Relaxed structures: SrGeP2O8

In SrGeP2O8, every P atom was replaced by N or Sb. Each began in the structure of SrGeP2O8, and the atoms and the lattice relaxed within its symmetry.

SrGeP2O8 (C2/m), relaxed in SOGGA11 (VASP):
{"group": "C2/m", "cell": {"a": 8.274, "b": 5.126, "c": 7.736, "beta": 92.23}, "sites": [["Ge", "2c", 0, 0, 0.5], ["O", "4i", 0.1946, 0.5, 0.1125], ["O", "4i", 0.2163, 0, 0.5674], ["O", "8j", 0.0391, 0.2538, 0.3242], ["P", "4i", 0.1456, 0.5, 0.2979], ["Sr", "2a", 0, 0, 0]]}

SrGeP2O8 (C2/m), relaxed in LAK (VASP):
{"group": "C2/m", "cell": {"a": 7.88, "b": 5.097, "c": 7.379, "beta": 94.16}, "sites": [["Ge", "2c", 0, 0, 0.5], ["O", "4i", 0.1903, 0.5, 0.102], ["O", "4i", 0.231, 0, 0.551], ["O", "8j", 0.0199, 0.2523, 0.3136], ["P", "4i", 0.1325, 0.5, 0.2923], ["Sr", "2a", 0, 0, 0]]}

SrGeN2O8 (C2/m), unstable to distortion according to a learned potential, relaxed in PBEsol (VASP):
{"group": "C2/m", "cell": {"a": 7.459, "b": 4.819, "c": 7.241, "beta": 97.05}, "sites": [["Ge", "2c", 0, 0, 0.5], ["N", "4i", 0.128, 0.5, 0.2992], ["O", "4i", 0.1871, 0.5, 0.1369], ["O", "4i", 0.2434, 0.5, 0.4545], ["O", "8j", 0.0074, 0.262, 0.3028], ["Sr", "2a", 0, 0, 0]]}

SrGeN2O8 (C2/m), unstable to distortion according to a learned potential, relaxed in SOGGA11 (VASP):
{"group": "C2/m", "cell": {"a": 8.014, "b": 4.912, "c": 7.389, "beta": 95.37}, "sites": [["Ge", "2c", 0, 0, 0.5], ["N", "4i", 0.1426, 0.5, 0.3037], ["O", "4i", 0.1881, 0.5, 0.1431], ["O", "4i", 0.25, 0, 0.5569], ["O", "8j", 0.0214, 0.2575, 0.3109], ["Sr", "2a", 0, 0, 0]]}

SrGeSb2O8 (C2/m), relaxed in PBEsol (VASP):
{"group": "C2/m", "cell": {"a": 8.14, "b": 5.657, "c": 7.425, "beta": 93.04}, "sites": [["Ge", "2c", 0, 0, 0.5], ["O", "4i", 0.1959, 0.5, 0.0562], ["O", "4i", 0.2275, 0, 0.4942], ["O", "8j", 0.0086, 0.228, 0.6918], ["Sb", "4i", 0.132, 0.5, 0.2931], ["Sr", "2a", 0, 0, 0]]}

SrGeSb2O8 (C2/m), relaxed in SOGGA11 (VASP):
{"group": "C2/m", "cell": {"a": 8.742, "b": 5.702, "c": 7.941, "beta": 90.83}, "sites": [["Ge", "2c", 0, 0, 0.5], ["O", "4i", 0.2147, 0, 0.4971], ["O", "4i", 0.2201, 0.5, 0.9068], ["O", "8j", 0.0112, 0.2333, 0.6764], ["Sb", "4i", 0.1473, 0.5, 0.6854], ["Sr", "2a", 0, 0, 0]]}

SrGeSb2O8 (C2/m), relaxed in LAK (VASP):
{"group": "C2/m", "cell": {"a": 8.203, "b": 5.705, "c": 7.451, "beta": 93.27}, "sites": [["Ge", "2c", 0, 0, 0.5], ["O", "4i", 0.1937, 0.5, 0.0539], ["O", "4i", 0.2254, 0, 0.5048], ["O", "8j", 0.004, 0.228, 0.6902], ["Sb", "4i", 0.1298, 0.5, 0.2891], ["Sr", "2a", 0, 0, 0]]}
